Relaxed structures: Ir2ZnAl

In Ir2ZnAl, every Al atom was replaced by Si, Ga or Ge. Each began in the structure of Ir2ZnAl, and the atoms and the lattice relaxed within its symmetry.

Ir2ZnAl (P4/mmm), relaxed in rev-vdW-DF2 (VASP):
{"group": "P4/mmm", "cell": {"a": 3.004, "c": 6.049}, "sites": [["Al", "1d", 0.5, 0.5, 0.5], ["Ir", "2g", 0, 0, 0.2555], ["Zn", "1c", 0.5, 0.5, 0]]}

Ir2ZnAl (P4/mmm), relaxed in r2SCAN-L (VASP):
{"group": "P4/mmm", "cell": {"a": 3.005, "c": 6.06}, "sites": [["Al", "1d", 0.5, 0.5, 0.5], ["Ir", "2g", 0, 0, 0.2563], ["Zn", "1c", 0.5, 0.5, 0]]}

Ir2ZnAl (P4/mmm), relaxed in HISS+SOC (our DFT code):
{"group": "P4/mmm", "cell": {"a": 2.972, "c": 6.0}, "sites": [["Al", "1d", 0.5, 0.5, 0.5], ["Ir", "2g", 0, 0, 0.257], ["Zn", "1c", 0.5, 0.5, 0]]}

Ir2ZnAl (P4/mmm), relaxed in LDA (SIESTA):
{"group": "P4/mmm", "cell": {"a": 2.961, "c": 5.934}, "sites": [["Al", "1d", 0.5, 0.5, 0.5], ["Ir", "2g", 0, 0, 0.2528], ["Zn", "1c", 0.5, 0.5, 0]]}

Ir2ZnSi (P4/mmm), relaxed in PBEsol (our DFT code):
{"group": "P4/mmm", "cell": {"a": 2.863, "c": 6.459}, "sites": [["Ir", "2g", 0, 0, 0.2774], ["Si", "1d", 0.5, 0.5, 0.5], ["Zn", "1c", 0.5, 0.5, 0]]}

Ir2ZnSi (P4/mmm), relaxed in rev-vdW-DF2 (VASP):
{"group": "P4/mmm", "cell": {"a": 2.886, "c": 6.521}, "sites": [["Ir", "2g", 0, 0, 0.2778], ["Si", "1d", 0.5, 0.5, 0.5], ["Zn", "1c", 0.5, 0.5, 0]]}

Ir2ZnSi (P4/mmm), relaxed in r2SCAN-L (VASP):
{"group": "P4/mmm", "cell": {"a": 2.885, "c": 6.548}, "sites": [["Ir", "2g", 0, 0, 0.2791], ["Si", "1d", 0.5, 0.5, 0.5], ["Zn", "1c", 0.5, 0.5, 0]]}

Ir2ZnSi (P4/mmm), relaxed in r2SCAN+SOC (our DFT code):
{"group": "P4/mmm", "cell": {"a": 2.865, "c": 6.5}, "sites": [["Ir", "2g", 0, 0, 0.2787], ["Si", "1d", 0.5, 0.5, 0.5], ["Zn", "1c", 0.5, 0.5, 0]]}

Ir2ZnSi (P4/mmm), relaxed in HSE06 (our DFT code):
{"group": "P4/mmm", "cell": {"a": 2.873, "c": 6.447}, "sites": [["Ir", "2g", 0, 0, 0.2808], ["Si", "1d", 0.5, 0.5, 0.5], ["Zn", "1c", 0.5, 0.5, 0]]}

Ir2ZnSi (P4/mmm), relaxed in HISS+SOC (our DFT code):
{"group": "P4/mmm", "cell": {"a": 2.86, "c": 6.424}, "sites": [["Ir", "2g", 0, 0, 0.2813], ["Si", "1d", 0.5, 0.5, 0.5], ["Zn", "1c", 0.5, 0.5, 0]]}

Ir2ZnGa (P4/mmm), relaxed in rev-vdW-DF2 (VASP):
{"group": "P4/mmm", "cell": {"a": 3.025, "c": 6.056}, "sites": [["Ga", "1d", 0.5, 0.5, 0.5], ["Ir", "2g", 0, 0, 0.2543], ["Zn", "1c", 0.5, 0.5, 0]]}

Ir2ZnGa (P4/mmm), relaxed in r2SCAN-L (VASP):
{"group": "P4/mmm", "cell": {"a": 3.029, "c": 6.068}, "sites": [["Ga", "1d", 0.5, 0.5, 0.5], ["Ir", "2g", 0, 0, 0.2547], ["Zn", "1c", 0.5, 0.5, 0]]}

Ir2ZnGa (P4/mmm), relaxed in HSE06 (our DFT code):
{"group": "P4/mmm", "cell": {"a": 3.008, "c": 6.028}, "sites": [["Ga", "1d", 0.5, 0.5, 0.5], ["Ir", "2g", 0, 0, 0.2555], ["Zn", "1c", 0.5, 0.5, 0]]}

Ir2ZnGa (P4/mmm), relaxed in HISS+SOC (our DFT code):
{"group": "P4/mmm", "cell": {"a": 2.995, "c": 6.002}, "sites": [["Ga", "1d", 0.5, 0.5, 0.5], ["Ir", "2g", 0, 0, 0.2558], ["Zn", "1c", 0.5, 0.5, 0]]}

Ir2ZnGe (P4/mmm), relaxed in r2SCAN (our DFT code):
{"group": "P4/mmm", "cell": {"a": 3.022, "c": 6.067}, "sites": [["Ge", "1d", 0.5, 0.5, 0.5], ["Ir", "2g", 0, 0, 0.2571], ["Zn", "1c", 0.5, 0.5, 0]]}

Ir2ZnGe (P4/mmm), relaxed in PBEsol (our DFT code):
{"group": "P4/mmm", "cell": {"a": 3.013, "c": 6.047}, "sites": [["Ge", "1d", 0.5, 0.5, 0.5], ["Ir", "2g", 0, 0, 0.2557], ["Zn", "1c", 0.5, 0.5, 0]]}

Ir2ZnGe (P4/mmm), relaxed in rev-vdW-DF2 (VASP):
{"group": "P4/mmm", "cell": {"a": 3.039, "c": 6.104}, "sites": [["Ge", "1d", 0.5, 0.5, 0.5], ["Ir", "2g", 0, 0, 0.2557], ["Zn", "1c", 0.5, 0.5, 0]]}

Ir2ZnGe (P4/mmm), relaxed in r2SCAN-L (VASP):
{"group": "P4/mmm", "cell": {"a": 3.046, "c": 6.114}, "sites": [["Ge", "1d", 0.5, 0.5, 0.5], ["Ir", "2g", 0, 0, 0.2565], ["Zn", "1c", 0.5, 0.5, 0]]}

Ir2ZnGe (P4/mmm), relaxed in r2SCAN+SOC (our DFT code):
{"group": "P4/mmm", "cell": {"a": 3.023, "c": 6.069}, "sites": [["Ge", "1d", 0.5, 0.5, 0.5], ["Ir", "2g", 0, 0, 0.2567], ["Zn", "1c", 0.5, 0.5, 0]]}

Ir2ZnGe (P4/mmm), relaxed in HSE06 (our DFT code):
{"group": "P4/mmm", "cell": {"a": 3.012, "c": 6.087}, "sites": [["Ge", "1d", 0.5, 0.5, 0.5], ["Ir", "2g", 0, 0, 0.2597], ["Zn", "1c", 0.5, 0.5, 0]]}

Ir2ZnGe (P4/mmm), relaxed in HISS+SOC (our DFT code):
{"group": "P4/mmm", "cell": {"a": 3.0, "c": 6.058}, "sites": [["Ge", "1d", 0.5, 0.5, 0.5], ["Ir", "2g", 0, 0, 0.2597], ["Zn", "1c", 0.5, 0.5, 0]]}

Ir2ZnGe (P4/mmm), relaxed in LDA (SIESTA):
{"group": "P4/mmm", "cell": {"a": 3.002, "c": 5.97}, "sites": [["Ge", "1d", 0.5, 0.5, 0.5], ["Ir", "2g", 0, 0, 0.2521], ["Zn", "1c", 0.5, 0.5, 0]]}

Ir2ZnGa (P4/mmm), held on the lattice of Ir2ZnAl, relaxed in r2SCAN (our DFT code):
{"group": "P4/mmm", "cell": {"a": 2.989, "c": 6.014}, "sites": [["Ga", "1d", 0.5, 0.5, 0.5], ["Ir", "2g", 0, 0, 0.2538], ["Zn", "1c", 0.5, 0.5, 0]]}

Ir2ZnGa (P4/mmm), held on the lattice of Ir2ZnAl, relaxed in PBEsol (our DFT code):
{"group": "P4/mmm", "cell": {"a": 2.984, "c": 5.994}, "sites": [["Ga", "1d", 0.5, 0.5, 0.5], ["Ir", "2g", 0, 0, 0.2533], ["Zn", "1c", 0.5, 0.5, 0]]}

Ir2ZnGa (P4/mmm), held on the lattice of Ir2ZnAl, relaxed in rev-vdW-DF2 (VASP):
{"group": "P4/mmm", "cell": {"a": 3.004, "c": 6.049}, "sites": [["Ga", "1d", 0.5, 0.5, 0.5], ["Ir", "2g", 0, 0, 0.2541], ["Zn", "1c", 0.5, 0.5, 0]]}

Ir2ZnGa (P4/mmm), held on the lattice of Ir2ZnAl, relaxed in r2SCAN-L (VASP):
{"group": "P4/mmm", "cell": {"a": 3.005, "c": 6.06}, "sites": [["Ga", "1d", 0.5, 0.5, 0.5], ["Ir", "2g", 0, 0, 0.2545], ["Zn", "1c", 0.5, 0.5, 0]]}

Ir2ZnGa (P4/mmm), held on the lattice of Ir2ZnAl, relaxed in r2SCAN+SOC (our DFT code):
{"group": "P4/mmm", "cell": {"a": 2.99, "c": 6.013}, "sites": [["Ga", "1d", 0.5, 0.5, 0.5], ["Ir", "2g", 0, 0, 0.2538], ["Zn", "1c", 0.5, 0.5, 0]]}

Ir2ZnGa (P4/mmm), held on the lattice of Ir2ZnAl, relaxed in HSE06 (our DFT code):
{"group": "P4/mmm", "cell": {"a": 2.984, "c": 6.023}, "sites": [["Ga", "1d", 0.5, 0.5, 0.5], ["Ir", "2g", 0, 0, 0.2552], ["Zn", "1c", 0.5, 0.5, 0]]}

Ir2ZnGa (P4/mmm), held on the lattice of Ir2ZnAl, relaxed in HISS+SOC (our DFT code):
{"group": "P4/mmm", "cell": {"a": 2.973, "c": 5.999}, "sites": [["Ga", "1d", 0.5, 0.5, 0.5], ["Ir", "2g", 0, 0, 0.2555], ["Zn", "1c", 0.5, 0.5, 0]]}
